Relaxed structures: SnGeSi

Films of SnGeSi with (100) faces were cut to different thicknesses. Hydrogen caps every broken bond. Indices refer to the conventional cell of the ordered crystal (Imm2). The in-plane lattice was held at the bulk's, and all atoms relaxed.

SnGeSi (Imm2), relaxed in PBEsol (VASP):
{"group": "Imm2", "cell": {"a": 4.11, "b": 12.49, "c": 5.887}, "sites": [["Ge", "4d", 0, 0.3199, 0.486], ["Si", "4d", 0, 0.1776, 0.7608], ["Sn", "2a", 0, 0, 0.5347], ["Sn", "2b", 0, 0.5, 0.7216]]}

The (100) surface of SnGeSi (Imm2), 4.1 Å film, hydrogen-capped, relaxed in PBEsol (VASP):
24
Lattice="5.8866 0 0 0 12.4897 0 0 0 17.6762" pbc="T T F"
H 3.653 0 6.3
H 0.769 6.245 6.323
H 0.957 2.327 6.624
H 0.957 10.163 6.624
H 3.494 3.911 6.667
H 3.494 8.579 6.667
Sn 4.56 0 7.771
Sn 5.714 6.245 7.771
Ge 0.051 2.224 7.874
Si 4.387 4.039 7.874
Si 4.387 8.451 7.874
Ge 0.051 10.266 7.874
Si 1.444 2.206 9.802
Ge 2.995 4.021 9.802
Ge 2.995 8.468 9.802
Si 1.444 10.284 9.802
Sn 2.77 0 9.905
Sn 1.616 6.245 9.905
H 0.551 2.334 11.009
H 0.551 10.156 11.009
H 3.9 3.918 11.052
H 3.9 8.572 11.052
H 3.713 0 11.353
H 0.709 6.245 11.376

The (100) surface of SnGeSi (Imm2), 6.2 Å film, hydrogen-capped, relaxed in PBEsol (VASP):
30
Lattice="5.8866 0 0 0 12.4897 0 0 0 19.7308" pbc="T T F"
H 3.766 0 6.2
H 0.653 6.245 6.204
H 0.995 2.375 6.684
H 3.457 3.862 6.717
H 3.457 8.627 6.717
H 0.995 10.115 6.684
Sn 4.586 0 7.723
Sn 5.688 6.245 7.707
Ge 0.062 2.236 7.914
Si 4.371 4.032 7.904
Si 4.371 8.457 7.904
Ge 0.062 10.254 7.914
Sn 2.792 0 9.865
Si 1.435 2.204 9.865
Ge 3.009 4.026 9.865
Sn 1.582 6.245 9.865
Ge 3.009 8.463 9.865
Si 1.435 10.286 9.865
Ge 0.062 2.236 11.817
Si 4.371 4.032 11.827
Si 4.371 8.457 11.827
Ge 0.062 10.254 11.817
Sn 4.586 0 12.008
Sn 5.688 6.245 12.024
H 0.995 2.375 13.047
H 3.457 3.862 13.014
H 3.457 8.627 13.014
H 0.995 10.115 13.047
H 3.766 0 13.53
H 0.653 6.245 13.527

The (100) surface of SnGeSi (Imm2), 8.2 Å film, hydrogen-capped, relaxed in PBEsol (VASP):
36
Lattice="5.8866 0 0 0 12.4897 0 0 0 21.7854" pbc="T T F"
H 3.858 0 6.118
H 0.554 6.245 6.127
H 1.02 2.405 6.726
H 1.02 10.085 6.726
H 3.431 3.839 6.763
H 3.431 8.65 6.763
Sn 4.609 0 7.677
Sn 5.665 6.245 7.672
Ge 0.066 2.244 7.939
Si 4.365 4.025 7.934
Si 4.365 8.465 7.934
Ge 0.066 10.246 7.939
Sn 2.79 0 9.799
Sn 1.592 6.245 9.803
Si 1.43 2.2 9.9
Ge 3.013 4.022 9.907
Ge 3.013 8.467 9.907
Si 1.43 10.29 9.9
Ge 0.069 2.222 11.879
Si 4.374 4.045 11.885
Si 4.374 8.445 11.885
Ge 0.069 10.267 11.879
Sn 4.535 0 11.983
Sn 5.734 6.245 11.986
Ge 3.01 4.001 13.847
Ge 3.01 8.488 13.847
Si 1.421 2.22 13.852
Si 1.421 10.27 13.852
Sn 2.721 0 14.114
Sn 1.666 6.245 14.109
H 0.488 2.406 15.023
H 0.488 10.084 15.023
H 3.964 3.84 15.059
H 3.964 8.65 15.059
H 3.497 0 15.659
H 0.915 6.245 15.667
